Crystal record: ZrTiV4Ge4 (P4/m)

ZrTiV4Ge4 was modelled from TiTa2Ge2 (P4/mbm) by replacing Ta by V, then replacing 50% of the Ti by Zr in an ordered pattern.

How was it computed?
Structure relaxed by r2SCAN in the program VASP. Also run on that structure: LDA (VASP). Relaxed separately: PBEsol (GPAW) and the machine-learned potential PET-OMat-S.

Computing times, on virtual CPUs of a shared Intel Xeon server
Method | k-points | One run
r2SCAN (VASP) | 5×5×10 | not given
r2SCAN (GPAW) | 5×5×10 | 2.1 min on 8 CPUs
PBEsol (GPAW) | 5×5×10 | 3.2 min on 2 CPUs
LDA (VASP) | 5×5×10 | not given
MS-PBEl (VASP) | 5×5×10 | not given
r2SCAN+rVV10 (VASP) | 5×5×10 | not given
PET-OMat-S | n/a | under 1 s on 1 CPU
One run is the wall time to compute the 10-atom cell from scratch, at fixed geometry with those k-points, plus any analysis of its bands, orbitals and charges, which differs between methods.

The density of states is a broadened average over interpolated bands, and can be 20% or more from the value at the Fermi level itself.

Where are the atoms?
The crystal is tetragonal, P4/m (No. 83), with a = 6.757 Å, c = 3.319 Å. Its sites are Zr 1a (0, 0, 0); Ti 1c (1/2, 1/2, 0); Ge 4j (0.137, 0.373, 0); V 4k (0.335, 0.169, 1/2).

What does the calculation predict?
Property | Method and value
Formation energy (eV/atom) | r2SCAN gives −0.404, PBEsol gives −0.434, PET-OMat-S gives −0.369
Volume per atom (Å³) | r2SCAN gives 15.15, PBEsol gives 14.91, PET-OMat-S gives 15.42
Bulk modulus (GPa) | PET-OMat-S gives 146
Density of states within 0.4 eV of E_F (states/eV per atom) | r2SCAN gives 0.54, PBEsol gives 0.66, LDA gives 0.68

It has no band gap in r2SCAN, and the states at the Fermi level are mainly V d.

What is known of its stability?
At 0 K, PET-OMat-S finds no imaginary vibration in a supercell of 20 atoms. Its r2SCAN energy of mixing from TiV2Ge2 and ZrV2Ge2 in the P4/mbm structure is +7 meV/atom.